Relaxed structures: Bi2Se2Te

In a sheet of Bi2Se2Te, a fraction x of the Bi atoms was replaced by Sb. Every composition used one cell of 10 atoms with 4 of these sites, and the atoms and the in-plane lattice relaxed.

A sheet of Bi3SbSe4Te2, relaxed in PBE (GPAW):
10
Lattice="0 -7.3435 0 4.2374 0 0 0 0 20.1562" pbc="T T F"
Se 2.119 -6.111 6.435
Se 0 -2.453 6.411
Bi 2.119 -1.213 7.893
Bi 0 -4.906 8.014
Te 2.119 -3.648 10.125
Te 0 -0.017 10.099
Bi 2.119 -6.104 12.168
Sb 0 -2.475 12.249
Se 0 -4.806 13.704
Se 2.119 -1.311 13.684
